Crystal record: BiScSb2S6 (R3m)

BiScSb2S6 was derived from BiInSb2Te6 (R3m; itself made from BiSb3Te6 by substitution) by replacing Te by S, then replacing In by Sc.

Method
The geometry is from r2SCAN+D3(BJ) (our DFT code, 500 eV cutoff) under symmetry constraints. Values from the hybrid HSE06+D3(BJ) (our DFT code) follow a separate relaxation.

Computing times, on virtual CPUs of a shared AMD EPYC server
Method | k-points | One run
r2SCAN+D3(BJ) (our DFT code) | 7×7×7 | 1.8 min on 1 CPU
r2SCAN+D3(BJ)-ATM (our DFT code) | 7×7×7 | 53 s on 1 CPU
M08-HX (VASP) | 4×4×4 | not given
HSE06+D3(BJ) (our DFT code) | 4×4×4 | 86 s on 2 CPUs
One run is the wall time to compute the 10-atom cell from scratch, at fixed geometry with those k-points, plus any analysis of its bands, orbitals and charges, which differs between methods. Semilocal runs correct the energies, forces and stresses of HSE06+D3(BJ) (our DFT code) for a coarse k-mesh, and a single run's time leaves them out.

Spin-orbit coupling is left out of the properties listed below, though the crystal holds Bi and Sb. The formation energy's elemental references include the S8 molecule. HSE06+D3(BJ) (our DFT code): In tests on layered crystals, this functional made a layer's own lattice about 1% too small, and put the layers about 3% too close. The HSE06+D3(BJ) k-mesh is coarse, which can put its gap about 0.05 eV off.

Structure
Trigonal, R3m (No. 160, hexagonal axes), with a = 3.870 Å, c = 55.423 Å
Sc 3a (0, 0, 0.3011)
Sb 3a (0, 0, 0.6976), 3a (0, 0, 0.7998)
S 3a (0, 0, 0.6140), 3a (0, 0, 0.1073), 3a (0, 0, 0.8943), 3a (0, 0, 0.3895), 3a (0, 0, 0.9970), 3a (0, 0, 0.4988)
Bi 3a (0, 0, 0.2006)

Properties
Property | Method and value
Band gap (eV) | r2SCAN+D3(BJ) gives 1.05, HSE06+D3(BJ) gives 1.12
Formation energy (eV/atom) | r2SCAN+D3(BJ) gives −0.822, HSE06+D3(BJ) gives −0.831
Volume per atom (Å³) | r2SCAN+D3(BJ) gives 23.96, HSE06+D3(BJ) gives 22.77
Harmonic-mean electron mass (m_e) | r2SCAN+D3(BJ) gives 0.268, HSE06+D3(BJ) gives 0.267

In r2SCAN+D3(BJ) the gap is direct; the valence edge is mainly S p; the conduction edge is mainly Sb p, Bi p and S s. M08-HX typically makes a semiconductor's gap 2.1 eV too wide. The hybrid M08-HX in the program VASP disagrees on the band gap, giving 3.35 eV. Local-orbital LDA in the program SIESTA disagrees on the band gap, giving 0.50 eV. LMBJ in the program VASP has no result, as it failed a test of convergence.

Stability
At 0 K, r2SCAN+D3(BJ) finds no imaginary vibration at the zone centre.